Tetragonal CoPd5Si from first principles

CoPd5Si was built from MnPd5Si (P4/mmm) by replacing Mn by Co.

How was it computed?
We optimised the atoms and lattice with plane-wave r2SCAN in VASP, keeping the symmetry. We then ran PBEsol+SOC (VASP) on the result. For comparison we relaxed it with PBEsol (VASP) and the machine-learned potential MACE-MPA-0.

Computing times, on virtual CPUs of a shared Intel Xeon server
Method | k-points | One run
r2SCAN (VASP) | 10×10×6 | not given
PBEsol (VASP) | 10×10×6 | not given
PBEsol+SOC (VASP) | 10×10×6 | not given
MACE-MPA-0 | n/a | under 1 s on 1 CPU
PBEsol+DMFT (w2dynamics) | 10×10×6 | 28 min on 8 CPUs
One run is the wall time to compute the 7-atom cell from scratch, at fixed geometry with those k-points, plus any analysis of its bands, orbitals and charges, which differs between methods. DMFT's k-points and times are for primitive cells, which can have fewer atoms, and one run covers its bands and all the iterations of its loop.

r2SCAN tends to overstate a metal's moments. The density of states is a broadened average over interpolated bands, and can be 20% or more from the value at the Fermi level itself. Bulk CoPd5Si was computed with parallel spins. At its relaxed geometry under PBEsol, one antiparallel start ends within 15 meV per magnetic atom, so the true order is left open.

Where are the atoms?
The crystal is tetragonal (P4/mmm). Its primitive cell in POSCAR format:
CoPd5Si
1.0
-3.9028 0 0
0 -3.9028 0
0 0 6.7782
Si Co Pd
1 1 5
Direct
0.5 0.5 0.5
0 0 0
0.5 0.5 0
0 0.5 0.2875
0 0.5 0.7125
0.5 0 0.2875
0.5 0 0.7125

What does the calculation predict?
Property | r2SCAN | PBEsol | PBEsol+SOC | MACE-MPA-0
Formation energy (eV/atom) | −0.326 | −0.279 | n/a | −0.276
Spin moment per atom (μB) | 0.36 | 0.38 | 0.39 | n/a
Volume per atom (Å³) | 14.75 | 14.32 | n/a | 15.01
Bulk modulus (GPa) | n/a | n/a | n/a | 155
Density of states at E_F (states/eV per atom) | 0.39 | 0.80 | 0.82 | n/a

It has no band gap in r2SCAN, and the states at the Fermi level are mainly Pd d and Co d. Dynamical mean-field theory (PBEsol+DMFT in w2dynamics; U = 7.3 eV and J = 0.88 eV on Co d; U = 5.1 eV and J = 0.7 eV on Pd d) describes the paramagnet at 600 K. Such results depend on U and J. The paramagnet is a bad metal, in which d electrons of Co scatter too strongly to form quasiparticles, so it has no mass enhancement. It has unscreened d moments of up to 1.9 μB.

What is known of its stability?
At 0 K, MACE-MPA-0 finds no imaginary vibration in a supercell of 56 atoms.